Crystal record: KCr2As2 (I4/mmm)

This crystal was modelled from KFe2As2 (I4/mmm) by replacing Fe by Cr.

The geometry is from PBE (420 eV cutoff) under symmetry constraints.

Computing times, on virtual CPUs of a shared Intel Xeon (Granite Rapids) server
Method | k-points | One run
PBE | 11×11×11 | 2.8 min on 2 CPUs
One run is the wall time to compute the 5-atom cell from scratch, at fixed geometry with those k-points, plus any analysis of its bands, orbitals and charges, which differs between methods.

The density of states is a broadened average over interpolated bands, and can be 20% or more from the value at the Fermi level itself. Bulk KCr2As2 was computed with parallel spins. At its relaxed geometry under PBE, the lower of two antiparallel starts ends within 15 meV per magnetic atom, so the true order is left open.

Tetragonal, I4/mmm (No. 139), with a = 4.145 Å, c = 13.447 Å
K 2a (0, 0, 0)
Cr 4d (0, 1/2, 1/4)
As 4e (0, 0, 0.3469)

Property | PBE
Formation energy (eV/atom) | −0.244
Spin moment per atom (μB) | 1.04
Volume per atom (Å³) | 23.10
Density of states at E_F (states/eV per atom) | 0.43

It has no band gap in PBE, and the states at the Fermi level are mainly Cr d. The machine-learned potential MACE-MPA-0 has no result, as it relaxes the crystal to another structure.